Relaxed structures: Nb4TaN5

In Nb4TaN5, every Ta atom was replaced by Al, Cr or Zr. Each began in the structure of Nb4TaN5, and the atoms and the lattice relaxed within its symmetry.

Nb4ZrN5 (R-3m), held on the lattice of Nb4TaN5, relaxed in LDA (VASP):
{"group": "R-3m", "cell": {"a": 3.083, "c": 37.713}, "sites": [["N", "3a", 0, 0, 0], ["N", "6c", 0, 0, 0.2019], ["N", "6c", 0, 0, 0.3986], ["Nb", "6c", 0, 0, 0.0987], ["Nb", "6c", 0, 0, 0.3006], ["Zr", "3b", 0, 0, 0.5]]}
